Relaxed structures: Sc2AlN3

Films of Sc2AlN3 with (100) faces were cut to different thicknesses. Each has the bulk's composition, and bare surfaces. Indices refer to the conventional cell of the ordered crystal (P21/m). On the cubic axes of the simpler crystal in which Al and Sc aren't told apart, (100) is of the type {211}. The in-plane lattice was held at the bulk's, and all atoms relaxed.

Sc2AlN3 (P21/m), relaxed in r2SCAN:
{"group": "P2_1/m", "cell": {"a": 5.348, "b": 3.082, "c": 7.55, "beta": 90.5}, "sites": [["Al", "2e", 0.4182, 0.25, 0.1622], ["N", "2e", 0.0887, 0.25, 0.3281], ["N", "2e", 0.2706, 0.75, 0.0064], ["N", "2e", 0.426, 0.25, 0.6772], ["Sc", "2e", 0.0887, 0.25, 0.8377], ["Sc", "2e", 0.2526, 0.75, 0.4995]]}

Sc2AlN3 (P21/m), relaxed in r2SCAN+D3(BJ):
{"group": "P2_1/m", "cell": {"a": 5.326, "b": 3.07, "c": 7.52, "beta": 90.48}, "sites": [["Al", "2e", 0.418, 0.25, 0.1624], ["N", "2e", 0.089, 0.25, 0.328], ["N", "2e", 0.2707, 0.75, 0.0065], ["N", "2e", 0.4261, 0.25, 0.6773], ["Sc", "2e", 0.0885, 0.25, 0.838], ["Sc", "2e", 0.2525, 0.75, 0.4999]]}

The (100) surface of Sc2AlN3 (P21/m), 5.3 Å film, relaxed in r2SCAN:
12
Lattice="3.0821 0 0 0 7.5499 0 0 0 17.3863" pbc="T T F"
Sc 0.771 6.666 6.671
N 0.771 2.359 6.824
Sc 2.312 3.519 7.315
N 2.312 7.527 7.553
N 0.771 5.131 8.038
Al 0.771 1.319 8.347
Al 2.312 6.177 9.039
N 2.312 2.365 9.349
N 0.771 7.518 9.833
Sc 0.771 3.977 10.072
N 2.312 5.137 10.562
Sc 2.312 0.83 10.716

The (100) surface of Sc2AlN3 (P21/m), 5.3 Å film, relaxed in PBEsol:
12
Lattice="3.0707 0 0 0 7.5184 0 0 0 17.3863" pbc="T T F"
Sc 0.768 6.605 6.685
N 0.768 2.365 6.811
Sc 2.303 3.518 7.326
N 2.303 7.498 7.545
N 0.768 5.098 8.059
Al 0.768 1.308 8.325
Al 2.303 6.157 9.061
N 2.303 2.366 9.327
N 0.768 7.485 9.841
Sc 0.768 3.947 10.06
N 2.303 5.1 10.576
Sc 2.303 0.859 10.701

The (100) surface of Sc2AlN3 (P21/m), 5.3 Å film, relaxed in r2SCAN+D3(BJ):
12
Lattice="3.0704 0 0 0 7.5204 0 0 0 17.3863" pbc="T T F"
Sc 0.768 6.646 6.666
N 0.768 2.343 6.817
Sc 2.303 3.508 7.312
N 2.303 7.503 7.556
N 0.768 5.111 8.038
Al 0.768 1.315 8.349
Al 2.303 6.151 9.037
N 2.303 2.356 9.348
N 0.768 7.484 9.83
Sc 0.768 3.958 10.074
N 2.303 5.123 10.57
Sc 2.303 0.82 10.72

The (100) surface of Sc2AlN3 (P21/m), 10.6 Å film, relaxed in r2SCAN:
24
Lattice="3.0821 0 0 0 7.5499 0 0 0 22.7063" pbc="T T F"
N 0.771 2.294 6.736
Sc 0.771 6.573 6.751
Sc 2.312 3.442 7.211
N 2.312 7.478 7.597
N 0.771 5.092 8.16
Al 0.771 1.262 8.312
N 2.312 2.393 9.145
Al 2.312 6.24 9.17
N 0.771 7.453 9.94
Sc 0.771 3.743 9.95
N 2.312 5.021 10.821
Sc 2.312 1.173 10.901
Sc 0.771 6.269 11.805
N 0.771 2.421 11.886
Sc 2.312 3.699 12.756
N 2.312 7.539 12.766
Al 0.771 1.202 13.536
N 0.771 5.049 13.561
Al 2.312 6.18 14.395
N 2.312 2.349 14.546
N 0.771 7.514 15.109
Sc 0.771 4 15.496
Sc 2.312 0.869 15.955
N 2.312 5.147 15.97

The (100) surface of Sc2AlN3 (P21/m), 10.6 Å film, relaxed in PBEsol:
24
Lattice="3.0707 0 0 0 7.5184 0 0 0 22.7063" pbc="T T F"
N 0.768 2.306 6.755
Sc 0.768 6.539 6.766
Sc 2.303 3.458 7.242
N 2.303 7.456 7.599
N 0.768 5.07 8.179
Al 0.768 1.261 8.32
N 2.303 2.393 9.157
Al 2.303 6.208 9.183
N 0.768 7.422 9.949
Sc 0.768 3.721 9.967
N 2.303 4.995 10.837
Sc 2.303 1.167 10.897
Sc 0.768 6.244 11.809
N 0.768 2.416 11.869
Sc 2.303 3.69 12.739
N 2.303 7.507 12.757
Al 0.768 1.202 13.523
N 0.768 5.018 13.549
Al 2.303 6.15 14.386
N 2.303 2.341 14.527
N 0.768 7.474 15.108
Sc 0.768 3.953 15.465
Sc 2.303 0.871 15.94
N 2.303 5.105 15.952

The (100) surface of Sc2AlN3 (P21/m), 10.6 Å film, relaxed in r2SCAN+D3(BJ):
24
Lattice="3.0704 0 0 0 7.5204 0 0 0 22.7063" pbc="T T F"
N 0.768 2.284 6.741
Sc 0.768 6.553 6.753
Sc 2.303 3.437 7.219
N 2.303 7.453 7.607
N 0.768 5.074 8.168
Al 0.768 1.257 8.32
N 2.303 2.384 9.149
Al 2.303 6.214 9.174
N 0.768 7.422 9.944
Sc 0.768 3.727 9.956
N 2.303 5 10.825
Sc 2.303 1.167 10.902
Sc 0.768 6.246 11.804
N 0.768 2.412 11.882
Sc 2.303 3.686 12.75
N 2.303 7.511 12.763
Al 0.768 1.199 13.532
N 0.768 5.029 13.557
Al 2.303 6.156 14.386
N 2.303 2.339 14.539
N 0.768 7.48 15.099
Sc 0.768 3.976 15.487
Sc 2.303 0.86 15.953
N 2.303 5.129 15.966

The (100) surface of Sc2AlN3 (P21/m), 16.0 Å film, relaxed in r2SCAN:
36
Lattice="3.0821 0 0 0 7.5499 0 0 0 28.0263" pbc="T T F"
N 0.771 2.281 6.718
Sc 0.771 6.575 6.747
Sc 2.312 3.432 7.19
N 2.312 7.472 7.601
N 0.771 5.086 8.142
Al 0.771 1.26 8.299
N 2.312 2.383 9.126
Al 2.312 6.24 9.172
Sc 0.771 3.733 9.923
N 0.771 7.438 9.948
N 2.312 5.02 10.816
Sc 2.312 1.173 10.894
N 0.771 2.423 11.825
Sc 0.771 6.267 11.817
Sc 2.312 3.698 12.68
N 2.312 7.52 12.797
Al 0.771 1.15 13.586
N 0.771 5.032 13.612
N 2.312 2.355 14.414
Al 2.312 6.238 14.441
N 0.771 7.418 15.23
Sc 0.771 3.69 15.347
Sc 2.312 1.121 16.209
N 2.312 4.964 16.201
Sc 0.771 6.214 17.132
N 0.771 2.368 17.21
Sc 2.312 3.655 18.104
N 2.312 7.5 18.079
Al 0.771 1.148 18.854
N 0.771 5.004 18.901
Al 2.312 6.127 19.727
N 2.312 2.302 19.884
N 0.771 7.465 20.426
Sc 0.771 3.955 20.836
Sc 2.312 0.812 21.28
N 2.312 5.107 21.308

The (100) surface of Sc2AlN3 (P21/m), 16.0 Å film, relaxed in PBEsol:
36
Lattice="3.0707 0 0 0 7.5184 0 0 0 28.0263" pbc="T T F"
N 0.768 2.3 6.754
Sc 0.768 6.542 6.774
Sc 2.303 3.451 7.239
N 2.303 7.453 7.612
N 0.768 5.068 8.178
Al 0.768 1.261 8.324
N 2.303 2.387 9.153
Al 2.303 6.21 9.196
Sc 0.768 3.716 9.957
N 0.768 7.412 9.968
N 2.303 4.998 10.846
Sc 2.303 1.171 10.906
N 0.768 2.419 11.831
Sc 0.768 6.246 11.832
Sc 2.303 3.692 12.685
N 2.303 7.491 12.795
Al 0.768 1.155 13.58
N 0.768 5.006 13.613
N 2.303 2.351 14.413
Al 2.303 6.202 14.446
N 0.768 7.384 15.231
Sc 0.768 3.665 15.341
Sc 2.303 1.111 16.195
N 2.303 4.938 16.195
Sc 0.768 6.186 17.12
N 0.768 2.359 17.18
Sc 2.303 3.641 18.07
N 2.303 7.463 18.059
Al 0.768 1.146 18.83
N 0.768 4.97 18.873
Al 2.303 6.096 19.702
N 2.303 2.289 19.848
N 0.768 7.422 20.415
Sc 0.768 3.905 20.788
Sc 2.303 0.815 21.253
N 2.303 5.057 21.273

The (100) surface of Sc2AlN3 (P21/m), 16.0 Å film, relaxed in r2SCAN+D3(BJ):
36
Lattice="3.0704 0 0 0 7.5204 0 0 0 28.0263" pbc="T T F"
N 0.768 2.267 6.734
Sc 0.768 6.554 6.757
Sc 2.303 3.428 7.21
N 2.303 7.445 7.621
N 0.768 5.064 8.158
Al 0.768 1.252 8.32
N 2.303 2.373 9.141
Al 2.303 6.212 9.186
Sc 0.768 3.716 9.938
N 0.768 7.407 9.96
N 2.303 4.999 10.829
Sc 2.303 1.167 10.906
N 0.768 2.413 11.834
Sc 0.768 6.243 11.825
Sc 2.303 3.686 12.684
N 2.303 7.491 12.801
Al 0.768 1.147 13.586
N 0.768 5.013 13.615
N 2.303 2.346 14.411
Al 2.303 6.212 14.441
N 0.768 7.388 15.225
Sc 0.768 3.673 15.342
Sc 2.303 1.116 16.201
N 2.303 4.946 16.193
Sc 0.768 6.192 17.12
N 0.768 2.36 17.197
Sc 2.303 3.642 18.088
N 2.303 7.472 18.066
Al 0.768 1.146 18.841
N 0.768 4.985 18.886
Al 2.303 6.106 19.706
N 2.303 2.295 19.868
N 0.768 7.434 20.406
Sc 0.768 3.931 20.816
Sc 2.303 0.804 21.27
N 2.303 5.092 21.292
